Relaxed structures: CaPtPdGa2

One point defect at a time was put into CaPtPdGa2: Ga-on-Ca antisite; Ga vacancy (5-fold site); Ga-on-Pd antisite. The perfect cell has 30 atoms. Its lattice was held, and the atoms relaxed.

CaPtPdGa2 (P4/nmm), relaxed in PBEsol:
{"group": "P4/nmm", "origin": 2, "cell": {"a": 4.098, "c": 10.898}, "sites": [["Ca", "2c", 0.25, 0.25, 0.7448], ["Ga", "2b", 0.25, 0.75, 0.5], ["Ga", "2c", 0.25, 0.25, 0.1332], ["Pd", "2a", 0.25, 0.75, 0], ["Pt", "2c", 0.25, 0.25, 0.3612]]}

CaPtPdGa2 (P4/nmm), relaxed in r2SCAN+D3(BJ):
{"group": "P4/nmm", "origin": 2, "cell": {"a": 4.11, "c": 10.835}, "sites": [["Ca", "2c", 0.25, 0.25, 0.7443], ["Ga", "2b", 0.25, 0.75, 0.5], ["Ga", "2c", 0.25, 0.25, 0.1328], ["Pd", "2a", 0.25, 0.75, 0], ["Pt", "2c", 0.25, 0.25, 0.3613]]}

A neutral Ga-on-Ca antisite in CaPtPdGa2 (P4/nmm), 30-atom cell, relaxed in r2SCAN:
{"group": "Cmm2", "cell": {"a": 5.864, "b": 17.591, "c": 10.841}, "sites": [["Ca", "2b", 0, 0.5, 0.7491], ["Ca", "4e", 0, 0.1651, 0.7405], ["Ca", "4e", 0, 0.3313, 0.2536], ["Ga", "2a", 0, 0, 0.2971], ["Ga", "2a", 0, 0, 0.8709], ["Ga", "2b", 0, 0.5, 0.1302], ["Ga", "4c", 0.25, 0.25, 0.4854], ["Ga", "4e", 0, 0.1638, 0.1309], ["Ga", "4e", 0, 0.3313, 0.864], ["Ga", "8f", 0.2429, 0.4189, 0.5072], ["Pd", "4c", 0.25, 0.25, 0.0004], ["Pd", "8f", 0.2468, 0.416, 0.9967], ["Pt", "2a", 0, 0, 0.6435], ["Pt", "2b", 0, 0.5, 0.3595], ["Pt", "4e", 0, 0.1522, 0.3586], ["Pt", "4e", 0, 0.3287, 0.6338]]}

A neutral Ga-on-Ca antisite in CaPtPdGa2 (P4/nmm), 30-atom cell, relaxed in PBEsol:
{"group": "Cmm2", "cell": {"a": 5.795, "b": 17.385, "c": 10.898}, "sites": [["Ca", "2b", 0, 0.5, 0.749], ["Ca", "4e", 0, 0.1646, 0.7423], ["Ca", "4e", 0, 0.3308, 0.2526], ["Ga", "2a", 0, 0, 0.2935], ["Ga", "2a", 0, 0, 0.8693], ["Ga", "2b", 0, 0.5, 0.1324], ["Ga", "4c", 0.25, 0.25, 0.4839], ["Ga", "4e", 0, 0.1632, 0.1316], ["Ga", "4e", 0, 0.3311, 0.8636], ["Ga", "8f", 0.2427, 0.4183, 0.5077], ["Pd", "4c", 0.25, 0.25, 0.0011], ["Pd", "8f", 0.2465, 0.4163, 0.9966], ["Pt", "2a", 0, 0, 0.6435], ["Pt", "2b", 0, 0.5, 0.36], ["Pt", "4e", 0, 0.1518, 0.3576], ["Pt", "4e", 0, 0.3272, 0.6349]]}

A neutral Ga-on-Ca antisite in CaPtPdGa2 (P4/nmm), 30-atom cell, relaxed in r2SCAN+D3(BJ):
{"group": "Cmm2", "cell": {"a": 5.812, "b": 17.437, "c": 10.835}, "sites": [["Ca", "2b", 0, 0.5, 0.7494], ["Ca", "4e", 0, 0.1648, 0.7413], ["Ca", "4e", 0, 0.3311, 0.2532], ["Ga", "2a", 0, 0, 0.2951], ["Ga", "2a", 0, 0, 0.8702], ["Ga", "2b", 0, 0.5, 0.131], ["Ga", "4c", 0.25, 0.25, 0.4843], ["Ga", "4e", 0, 0.1637, 0.1314], ["Ga", "4e", 0, 0.3312, 0.8637], ["Ga", "8f", 0.2424, 0.4188, 0.5076], ["Pd", "4c", 0.25, 0.25, 0.0007], ["Pd", "8f", 0.2468, 0.4161, 0.9968], ["Pt", "2a", 0, 0, 0.644], ["Pt", "2b", 0, 0.5, 0.359], ["Pt", "4e", 0, 0.1515, 0.3578], ["Pt", "4e", 0, 0.3279, 0.6346]]}

A neutral Ga vacancy (5-fold site) in CaPtPdGa2 (P4/nmm), 30-atom cell, relaxed in r2SCAN:
{"group": "Cmm2", "cell": {"a": 5.864, "b": 17.591, "c": 10.841}, "sites": [["Ca", "2a", 0, 0, 0.2591], ["Ca", "2b", 0, 0.5, 0.7465], ["Ca", "4e", 0, 0.1609, 0.7524], ["Ca", "4e", 0, 0.3331, 0.2475], ["Ga", "2b", 0, 0.5, 0.1308], ["Ga", "4c", 0.25, 0.25, 0.5049], ["Ga", "4e", 0, 0.1649, 0.1292], ["Ga", "4e", 0, 0.3367, 0.8759], ["Ga", "8f", 0.2417, 0.4118, 0.4974], ["Pd", "4c", 0.25, 0.25, 0.0004], ["Pd", "8f", 0.241, 0.0792, 0.9997], ["Pt", "2a", 0, 0, 0.6125], ["Pt", "2b", 0, 0.5, 0.3625], ["Pt", "4e", 0, 0.1701, 0.3599], ["Pt", "4e", 0, 0.3322, 0.6466]]}

A neutral Ga vacancy (5-fold site) in CaPtPdGa2 (P4/nmm), 30-atom cell, relaxed in PBEsol:
{"group": "Cmm2", "cell": {"a": 5.795, "b": 17.385, "c": 10.898}, "sites": [["Ca", "2a", 0, 0, 0.2557], ["Ca", "2b", 0, 0.5, 0.752], ["Ca", "4e", 0, 0.1612, 0.7534], ["Ca", "4e", 0, 0.3331, 0.2475], ["Ga", "2b", 0, 0.5, 0.1292], ["Ga", "4c", 0.25, 0.25, 0.5047], ["Ga", "4e", 0, 0.1648, 0.1304], ["Ga", "4e", 0, 0.3357, 0.8741], ["Ga", "8f", 0.2431, 0.4135, 0.498], ["Pd", "4c", 0.25, 0.25, 0.001], ["Pd", "8f", 0.2402, 0.0795, 0.9977], ["Pt", "2a", 0, 0, 0.6208], ["Pt", "2b", 0, 0.5, 0.3594], ["Pt", "4e", 0, 0.1692, 0.3599], ["Pt", "4e", 0, 0.3329, 0.6458]]}

A neutral Ga vacancy (5-fold site) in CaPtPdGa2 (P4/nmm), 30-atom cell, relaxed in r2SCAN+D3(BJ):
{"group": "Cmm2", "cell": {"a": 5.812, "b": 17.437, "c": 10.835}, "sites": [["Ca", "2a", 0, 0, 0.2576], ["Ca", "2b", 0, 0.5, 0.7493], ["Ca", "4e", 0, 0.1612, 0.7527], ["Ca", "4e", 0, 0.3331, 0.2478], ["Ga", "2b", 0, 0.5, 0.1297], ["Ga", "4c", 0.25, 0.25, 0.5047], ["Ga", "4e", 0, 0.1647, 0.1297], ["Ga", "4e", 0, 0.3362, 0.8749], ["Ga", "8f", 0.2425, 0.4129, 0.4981], ["Pd", "4c", 0.25, 0.25, 0.0007], ["Pd", "8f", 0.2402, 0.0792, 0.998], ["Pt", "2a", 0, 0, 0.6186], ["Pt", "2b", 0, 0.5, 0.3605], ["Pt", "4e", 0, 0.1694, 0.3597], ["Pt", "4e", 0, 0.3326, 0.6464]]}

A neutral Ga-on-Pd antisite in CaPtPdGa2 (P4/nmm), 30-atom cell, relaxed in r2SCAN:
{"group": "C222", "cell": {"a": 5.864, "b": 17.591, "c": 10.841}, "sites": [["Ca", "4k", 0.25, 0.25, 0.2503], ["Ca", "8l", 0.2479, 0.0832, 0.7449], ["Ga", "2a", 0, 0, 0], ["Ga", "2c", 0, 0.5, 0.5], ["Ga", "2d", 0, 0, 0.5], ["Ga", "4h", 0, 0.169, 0.5], ["Ga", "4h", 0, 0.3305, 0.5], ["Ga", "4k", 0.25, 0.25, 0.8721], ["Ga", "8l", 0.2438, 0.4171, 0.137], ["Pd", "2b", 0, 0.5, 0], ["Pd", "4g", 0, 0.1643, 0], ["Pd", "4g", 0, 0.3347, 0], ["Pt", "4k", 0.25, 0.25, 0.6421], ["Pt", "8l", 0.2487, 0.415, 0.3665]]}

A neutral Ga-on-Pd antisite in CaPtPdGa2 (P4/nmm), 30-atom cell, relaxed in PBEsol:
{"group": "C222", "cell": {"a": 5.795, "b": 17.385, "c": 10.898}, "sites": [["Ca", "4k", 0.25, 0.25, 0.2502], ["Ca", "8l", 0.2476, 0.0832, 0.7449], ["Ga", "2a", 0, 0, 0], ["Ga", "2c", 0, 0.5, 0.5], ["Ga", "2d", 0, 0, 0.5], ["Ga", "4h", 0, 0.1687, 0.5], ["Ga", "4h", 0, 0.3308, 0.5], ["Ga", "4k", 0.25, 0.25, 0.8709], ["Ga", "8l", 0.2423, 0.4166, 0.1381], ["Pd", "2b", 0, 0.5, 0], ["Pd", "4g", 0, 0.1639, 0], ["Pd", "4g", 0, 0.3345, 0], ["Pt", "4k", 0.25, 0.25, 0.6426], ["Pt", "8l", 0.2486, 0.415, 0.3652]]}

A neutral Ga-on-Pd antisite in CaPtPdGa2 (P4/nmm), 30-atom cell, relaxed in r2SCAN+D3(BJ):
{"group": "C222", "cell": {"a": 5.812, "b": 17.437, "c": 10.835}, "sites": [["Ca", "4k", 0.25, 0.25, 0.2499], ["Ca", "8l", 0.2478, 0.0832, 0.745], ["Ga", "2a", 0, 0, 0], ["Ga", "2c", 0, 0.5, 0.5], ["Ga", "2d", 0, 0, 0.5], ["Ga", "4h", 0, 0.169, 0.5], ["Ga", "4h", 0, 0.3305, 0.5], ["Ga", "4k", 0.25, 0.25, 0.8717], ["Ga", "8l", 0.2438, 0.4172, 0.1375], ["Pd", "2b", 0, 0.5, 0], ["Pd", "4g", 0, 0.164, 0], ["Pd", "4g", 0, 0.3346, 0], ["Pt", "4k", 0.25, 0.25, 0.6429], ["Pt", "8l", 0.2486, 0.4149, 0.3657]]}
